Relaxed structures: SrAuBi

Films of SrAuBi with (110) faces were cut to different thicknesses. Each has the bulk's composition, and bare surfaces. The in-plane lattice was held at the bulk's, and all atoms relaxed.

SrAuBi (F-43m), relaxed in PBEsol (VASP):
{"group": "F-43m", "cell": {"a": 7.06}, "sites": [["Au", "4c", 0.25, 0.25, 0.25], ["Bi", "4b", 0, 0, 0.5], ["Sr", "4a", 0, 0, 0]]}

The (110) surface of SrAuBi (F-43m), 5.0 Å film, relaxed in PBEsol (VASP):
6
Lattice="7.0598 0 0 0 4.992 0 0 0 15.4937" pbc="T T F"
Sr 3.494 2.496 6.356
Bi 6.947 2.496 6.599
Au 5.444 0 6.686
Au 1.914 2.496 8.807
Bi 3.417 0 8.894
Sr 7.024 0 9.138

The (110) surface of SrAuBi (F-43m), 5.0 Å film, relaxed in r2SCAN (VASP):
6
Lattice="7.1401 0 0 0 5.0488 0 0 0 15.4937" pbc="T T F"
Sr 3.526 2.524 6.375
Au 5.525 0 6.637
Bi 7.015 2.524 6.563
Bi 3.445 0 8.931
Au 1.954 2.524 8.856
Sr 7.096 0 9.119

The (110) surface of SrAuBi (F-43m), 7.5 Å film, relaxed in PBEsol (VASP):
9
Lattice="7.0598 0 0 0 4.992 0 0 0 17.9874" pbc="T T F"
Au 5.898 0 6.086
Bi 0.024 2.496 6.293
Sr 3.594 2.496 6.67
Bi 3.046 0 8.994
Sr 6.552 0 8.994
Au 1.373 2.496 8.994
Sr 3.594 2.496 11.317
Bi 0.024 2.496 11.694
Au 5.898 0 11.902

The (110) surface of SrAuBi (F-43m), 7.5 Å film, relaxed in r2SCAN (VASP):
9
Lattice="7.1401 0 0 0 5.0488 0 0 0 17.9874" pbc="T T F"
Au 6.017 0 6.026
Bi 0.017 2.524 6.251
Sr 3.622 2.524 6.673
Bi 3.072 0 8.994
Sr 6.617 0 8.994
Au 1.344 2.524 8.994
Sr 3.622 2.524 11.314
Bi 0.017 2.524 11.736
Au 6.017 0 11.961

The (110) surface of SrAuBi (F-43m), 10.0 Å film, relaxed in PBEsol (VASP):
12
Lattice="7.0598 0 0 0 4.992 0 0 0 20.4811" pbc="T T F"
Sr 3.558 2.496 6.388
Bi 7.008 2.496 6.382
Au 5.561 0 6.602
Au 1.711 2.496 8.745
Bi 3.419 0 8.814
Sr 6.982 0 9.177
Sr 3.452 2.496 11.304
Au 5.241 0 11.736
Bi 6.949 2.496 11.667
Au 2.031 2.496 13.879
Sr 0.028 0 14.093
Bi 3.478 0 14.099

The (110) surface of SrAuBi (F-43m), 12.5 Å film, relaxed in PBEsol (VASP):
15
Lattice="7.0598 0 0 0 4.992 0 0 0 22.9749" pbc="T T F"
Au 6.076 0 6.078
Bi 0.218 2.496 6.21
Sr 3.83 2.496 6.672
Au 1.558 2.496 8.815
Bi 3.234 0 9.013
Sr 6.766 0 8.986
Au 5.006 0 11.487
Sr 3.155 2.496 11.487
Bi 6.718 2.496 11.487
Bi 3.234 0 13.962
Sr 6.766 0 13.989
Au 1.558 2.496 14.16
Sr 3.83 2.496 16.303
Bi 0.218 2.496 16.765
Au 6.076 0 16.897

The (110) surface of SrAuBi (F-43m), 12.5 Å film, relaxed in r2SCAN (VASP):
15
Lattice="7.1401 0 0 0 5.0488 0 0 0 22.9749" pbc="T T F"
Au 6.208 0 5.981
Bi 0.226 2.524 6.107
Sr 3.904 2.524 6.61
Au 1.601 2.524 8.695
Bi 3.254 0 8.977
Sr 6.841 0 8.968
Au 5.021 0 11.487
Sr 3.109 2.524 11.487
Bi 6.707 2.524 11.487
Bi 3.254 0 13.998
Sr 6.841 0 14.006
Au 1.601 2.524 14.28
Sr 3.904 2.524 16.365
Bi 0.226 2.524 16.868
Au 6.208 0 16.993
